Relaxed structures: Si2C3

The outermost plane of Si on both faces of a (001) film of Si2C3 was replaced by Ge or Sn. The film has 20 atoms in its cell. They relaxed, at the in-plane lattice that an earlier step gave it.

A (001) film of Si2C3, about 8 Å thick, relaxed in PBEsol (VASP):
20
Lattice="7.9209 0 0 -0.5687 2.9471 0 0 0 20.4452" pbc="T T F"
Si 7.299 2.937 5.967
Si 2.068 0.399 7.289
C 7.041 1.359 7.325
C 5.706 1.101 7.397
C 4.443 0.857 7.818
C 1.413 1.801 8.504
C -0.113 1.507 8.647
Si 3.906 2.282 8.908
C 2.286 1.97 9.745
Si 7.105 2.899 9.7
C 2.629 0.507 10.7
Si 5.162 2.525 10.745
Si 1.01 0.195 11.538
C 5.028 0.97 11.798
C 3.502 0.676 11.941
C 0.472 1.62 12.627
C 7.13 1.376 13.048
C 5.795 1.118 13.12
Si 2.848 2.078 13.156
Si 4.968 2.487 14.478

A (001) film of Si2C3, about 8 Å thick, with Ge for the outermost Si, relaxed in PBEsol (VASP):
20
Lattice="7.9209 0 0 -0.5687 2.9471 0 0 0 21.523" pbc="T T F"
Ge 7.35 2.947 6.409
Si 2.141 0.413 7.849
C 5.649 1.09 7.929
C 6.965 1.344 7.916
C 4.347 0.839 8.324
C 1.414 1.801 9.035
C -0.115 1.506 9.183
Si 3.895 2.28 9.444
Si 7.11 2.9 10.246
C 2.283 1.969 10.289
C 2.633 0.508 11.234
Si 5.157 2.524 11.277
Si 1.02 0.197 12.079
C 5.031 0.971 12.34
C 3.501 0.676 12.488
C 0.569 1.638 13.199
C 5.871 1.133 13.607
C 7.188 1.387 13.594
Si 2.774 2.064 13.674
Ge 4.917 2.477 15.114

A (001) film of Si2C3, about 8 Å thick, with Sn for the outermost Si, relaxed in PBEsol (VASP):
20
Lattice="7.9209 0 0 -0.5687 2.9471 0 0 0 21.523" pbc="T T F"
Sn 0.33 0.064 6.043
Si 2.26 0.436 7.897
C 5.579 1.076 7.961
C 6.836 1.319 8.027
C 4.225 0.815 8.323
C 1.418 1.802 9.016
C -0.119 1.505 9.173
Si 3.877 2.276 9.458
Si 7.112 2.901 10.241
C 2.274 1.967 10.296
C 2.642 0.51 11.227
Si 5.155 2.523 11.282
Si 1.038 0.2 12.065
C 5.034 0.971 12.35
C 3.497 0.675 12.507
C 0.69 1.662 13.2
C 6 1.158 13.496
C 7.257 1.4 13.562
Si 2.655 2.041 13.626
Sn 4.585 2.413 15.48
